Relaxed structures: GeSiO4

In GeSiO4, every Ge atom was replaced by C, Ti, Zr or Sn. Each began in the structure of GeSiO4, and the atoms and the lattice relaxed within its symmetry.

ZrSiO4 (P21), held on the lattice of GeSiO4, relaxed in PBEsol:
{"group": "P2_1", "cell": {"a": 4.994, "b": 5.033, "c": 7.034, "beta": 90.24}, "sites": [["O", "2a", 0.0265, 0.7614, 0.3141], ["O", "2a", 0.0313, 0.6483, 0.9439], ["O", "2a", 0.417, 0.295, 0.8779], ["O", "2a", 0.4637, 0.288, 0.3995], ["Si", "2a", 0.098, 0.3399, 0.8935], ["Zr", "2a", 0.4063, 0.6673, 0.353]]}
